Relaxed structures: In2GaAl2Sb5

In In2GaAl2Sb5, every Ga atom was replaced by B or Tl. Each began in the structure of In2GaAl2Sb5, and the atoms and the lattice relaxed within its symmetry.

In2GaAl2Sb5 (Imm2), relaxed in r2SCAN (our DFT code):
{"group": "Imm2", "cell": {"a": 4.47, "b": 22.294, "c": 6.317}, "sites": [["Al", "4d", 0, 0.2003, 0.9998], ["Ga", "2a", 0, 0, 0.9989], ["In", "4d", 0, 0.3978, 0.0004], ["Sb", "2b", 0, 0.5, 0.2647], ["Sb", "4d", 0, 0.0997, 0.2305], ["Sb", "4d", 0, 0.2945, 0.2625]]}

In2GaAl2Sb5 (Imm2), relaxed in LDA (VASP):
{"group": "Imm2", "cell": {"a": 4.426, "b": 22.042, "c": 6.235}, "sites": [["Al", "4d", 0, 0.1999, 0.0009], ["Ga", "2a", 0, 0, 0.001], ["In", "4d", 0, 0.3982, 0.9994], ["Sb", "2b", 0, 0.5, 0.7344], ["Sb", "4d", 0, 0.0992, 0.7679], ["Sb", "4d", 0, 0.2949, 0.739]]}

In2GaAl2Sb5 (Imm2), relaxed in SCAN+rVV10 (VASP):
{"group": "Imm2", "cell": {"a": 4.448, "b": 22.181, "c": 6.281}, "sites": [["Al", "4d", 0, 0.2, 0.0013], ["Ga", "2a", 0, 0, 0.0003], ["In", "4d", 0, 0.3979, 0.999], ["Sb", "2b", 0, 0.5, 0.7353], ["Sb", "4d", 0, 0.0995, 0.7681], ["Sb", "4d", 0, 0.2947, 0.7389]]}

In2GaAl2Sb5 (Imm2), relaxed in r2SCAN+SOC (our DFT code):
{"group": "Imm2", "cell": {"a": 4.469, "b": 22.292, "c": 6.318}, "sites": [["Al", "4d", 0, 0.2003, 0.9998], ["Ga", "2a", 0, 0, 0.9989], ["In", "4d", 0, 0.3978, 0.0004], ["Sb", "2b", 0, 0.5, 0.2645], ["Sb", "4d", 0, 0.0997, 0.2305], ["Sb", "4d", 0, 0.2946, 0.2625]]}

In2BAl2Sb5 (Imm2), relaxed in PBEsol (our DFT code):
{"group": "Imm2", "cell": {"a": 4.3, "b": 21.517, "c": 6.162}, "sites": [["Al", "4d", 0, 0.1943, 0.9928], ["B", "2a", 0, 0, 0.0115], ["In", "4d", 0, 0.4048, 0.0044], ["Sb", "2b", 0, 0.5, 0.3176], ["Sb", "4d", 0, 0.0879, 0.2172], ["Sb", "4d", 0, 0.2943, 0.2461]]}

In2BAl2Sb5 (Imm2), relaxed in SCAN+rVV10 (VASP):
{"group": "Imm2", "cell": {"a": 4.302, "b": 21.536, "c": 6.16}, "sites": [["Al", "4d", 0, 0.1947, 0.9939], ["B", "2a", 0, 0, 0.0117], ["In", "4d", 0, 0.4046, 0.0033], ["Sb", "2b", 0, 0.5, 0.3142], ["Sb", "4d", 0, 0.0883, 0.2182], ["Sb", "4d", 0, 0.2947, 0.2467]]}

In2BAl2Sb5 (Imm2), relaxed in r2SCAN+SOC (our DFT code):
{"group": "Imm2", "cell": {"a": 4.323, "b": 21.605, "c": 6.205}, "sites": [["Al", "4d", 0, 0.1949, 0.9935], ["B", "2a", 0, 0, 0.0123], ["In", "4d", 0, 0.4044, 0.0035], ["Sb", "2b", 0, 0.5, 0.3141], ["Sb", "4d", 0, 0.0885, 0.2169], ["Sb", "4d", 0, 0.2943, 0.2479]]}

In2TlAl2Sb5 (Imm2), relaxed in PBEsol (our DFT code):
{"group": "Imm2", "cell": {"a": 4.532, "b": 22.61, "c": 6.378}, "sites": [["Al", "4d", 0, 0.2035, 0.0016], ["In", "4d", 0, 0.3941, 0.9996], ["Sb", "2b", 0, 0.5, 0.2301], ["Sb", "4d", 0, 0.1068, 0.2397], ["Sb", "4d", 0, 0.2947, 0.2698], ["Tl", "2a", 0, 0, 0.9985]]}

In2TlAl2Sb5 (Imm2), relaxed in LDA (VASP):
{"group": "Imm2", "cell": {"a": 4.5, "b": 22.436, "c": 6.332}, "sites": [["Al", "4d", 0, 0.2033, 0.0009], ["In", "4d", 0, 0.3945, 0.9997], ["Sb", "2b", 0, 0.5, 0.2317], ["Sb", "4d", 0, 0.1064, 0.2406], ["Sb", "4d", 0, 0.295, 0.2684], ["Tl", "2a", 0, 0, 0.9992]]}

In2TlAl2Sb5 (Imm2), relaxed in SCAN+rVV10 (VASP):
{"group": "Imm2", "cell": {"a": 4.518, "b": 22.53, "c": 6.367}, "sites": [["Al", "4d", 0, 0.2031, 0.0006], ["In", "4d", 0, 0.3951, 0.9998], ["Sb", "2b", 0, 0.5, 0.2349], ["Sb", "4d", 0, 0.106, 0.2396], ["Sb", "4d", 0, 0.295, 0.2677], ["Tl", "2a", 0, 0, 0.9996]]}

In2TlAl2Sb5 (Imm2), relaxed in r2SCAN+SOC (our DFT code):
{"group": "Imm2", "cell": {"a": 4.544, "b": 22.713, "c": 6.403}, "sites": [["Al", "4d", 0, 0.2034, 0.9979], ["In", "4d", 0, 0.3942, 0.0004], ["Sb", "2b", 0, 0.5, 0.7688], ["Sb", "4d", 0, 0.1066, 0.761], ["Sb", "4d", 0, 0.2946, 0.7304], ["Tl", "2a", 0, 0, 0.0018]]}
